Relaxed structures: Mg4Au2Sn

In Mg4Au2Sn, one Sn atom in 4 was replaced by In or Pb. All runs used one cell of 28 atoms, in which the atoms and the lattice relaxed.

Mg4Au2Sn (R-3m), relaxed in PBEsol:
{"group": "R-3m", "cell": {"a": 4.639, "c": 23.162}, "sites": [["Au", "6c", 0, 0, 0.2476], ["Mg", "6c", 0, 0, 0.1315], ["Mg", "6c", 0, 0, 0.3902], ["Sn", "3a", 0, 0, 0]]}

Mg4Au2Sn (R-3m), relaxed in r2SCAN+SOC:
{"group": "R-3m", "cell": {"a": 4.628, "c": 23.415}, "sites": [["Au", "6c", 0, 0, 0.2455], ["Mg", "6c", 0, 0, 0.131], ["Mg", "6c", 0, 0, 0.3895], ["Sn", "3a", 0, 0, 0]]}

Mg4Au2Sn (R-3m), relaxed in HSE06:
{"group": "R-3m", "cell": {"a": 4.667, "c": 23.405}, "sites": [["Au", "6c", 0, 0, 0.2467], ["Mg", "6c", 0, 0, 0.1314], ["Mg", "6c", 0, 0, 0.3898], ["Sn", "3a", 0, 0, 0]]}

In substituting for Sn in Mg4Au2Sn (R-3m), 1 in 4, relaxed in r2SCAN:
{"group": "R-3m", "cell": {"a": 9.282, "c": 23.34}, "sites": [["Au", "6c", 0, 0, 0.2447], ["Au", "18h", 0.0021, 0.5011, 0.7533], ["In", "3a", 0, 0, 0], ["Mg", "6c", 0, 0, 0.1299], ["Mg", "6c", 0, 0, 0.3904], ["Mg", "18h", 0.0001, 0.5, 0.8687], ["Mg", "18h", 0.0003, 0.5002, 0.3886], ["Sn", "9e", 0, 0.5, 0]]}

In substituting for Sn in Mg4Au2Sn (R-3m), 1 in 4, relaxed in PBEsol:
{"group": "R-3m", "cell": {"a": 9.277, "c": 23.07}, "sites": [["Au", "6c", 0, 0, 0.2473], ["Au", "18h", 0.0018, 0.5009, 0.751], ["In", "3a", 0, 0, 0], ["Mg", "6c", 0, 0, 0.1308], ["Mg", "6c", 0, 0, 0.3917], ["Mg", "18h", 0, 0.5, 0.3899], ["Mg", "18h", 0.0005, 0.5002, 0.868], ["Sn", "9e", 0, 0.5, 0]]}

In substituting for Sn in Mg4Au2Sn (R-3m), 1 in 4, relaxed in HSE06:
{"group": "R-3m", "cell": {"a": 9.34, "c": 23.255}, "sites": [["Au", "6c", 0, 0, 0.2464], ["Au", "18h", 0.0022, 0.5011, 0.7515], ["In", "3a", 0, 0, 0], ["Mg", "6c", 0, 0, 0.1305], ["Mg", "6c", 0, 0, 0.3912], ["Mg", "18h", 0.0001, 0.5001, 0.8681], ["Mg", "18h", 0.0005, 0.5002, 0.3896], ["Sn", "9e", 0, 0.5, 0]]}

Pb substituting for Sn in Mg4Au2Sn (R-3m), 1 in 4, relaxed in r2SCAN:
{"group": "R-3m", "cell": {"a": 9.283, "c": 23.654}, "sites": [["Au", "6c", 0, 0, 0.2448], ["Au", "18h", 0.001, 0.5005, 0.244], ["Mg", "6c", 0, 0, 0.1316], ["Mg", "6c", 0, 0, 0.3886], ["Mg", "18h", 0.0015, 0.5007, 0.3905], ["Mg", "18h", 0.0015, 0.5008, 0.1306], ["Pb", "3a", 0, 0, 0], ["Sn", "9e", 0, 0.5, 0]]}

Pb substituting for Sn in Mg4Au2Sn (R-3m), 1 in 4, relaxed in PBEsol:
{"group": "R-3m", "cell": {"a": 9.29, "c": 23.294}, "sites": [["Au", "6c", 0, 0, 0.2477], ["Au", "18h", 0.0015, 0.5007, 0.2467], ["Mg", "6c", 0, 0, 0.1325], ["Mg", "6c", 0, 0, 0.3896], ["Mg", "18h", 0.0013, 0.5006, 0.3919], ["Mg", "18h", 0.0018, 0.5009, 0.1313], ["Pb", "3a", 0, 0, 0], ["Sn", "9e", 0, 0.5, 0]]}

Pb substituting for Sn in Mg4Au2Sn (R-3m), 1 in 4, relaxed in r2SCAN+SOC:
{"group": "R-3m", "cell": {"a": 9.253, "c": 23.624}, "sites": [["Au", "6c", 0, 0, 0.2452], ["Au", "18h", 0.0014, 0.5007, 0.2442], ["Mg", "6c", 0, 0, 0.1318], ["Mg", "6c", 0, 0, 0.3892], ["Mg", "18h", 0.0009, 0.5004, 0.3909], ["Mg", "18h", 0.0011, 0.5006, 0.1308], ["Pb", "3a", 0, 0, 0], ["Sn", "9e", 0, 0.5, 0]]}

Pb substituting for Sn in Mg4Au2Sn (R-3m), 1 in 4, relaxed in HSE06:
{"group": "R-3m", "cell": {"a": 9.35, "c": 23.492}, "sites": [["Au", "6c", 0, 0, 0.2469], ["Au", "18h", 0.0013, 0.5007, 0.246], ["Mg", "6c", 0, 0, 0.1323], ["Mg", "6c", 0, 0, 0.3893], ["Mg", "18h", 0.0013, 0.5006, 0.3913], ["Mg", "18h", 0.0018, 0.5009, 0.1312], ["Pb", "3a", 0, 0, 0], ["Sn", "9e", 0, 0.5, 0]]}
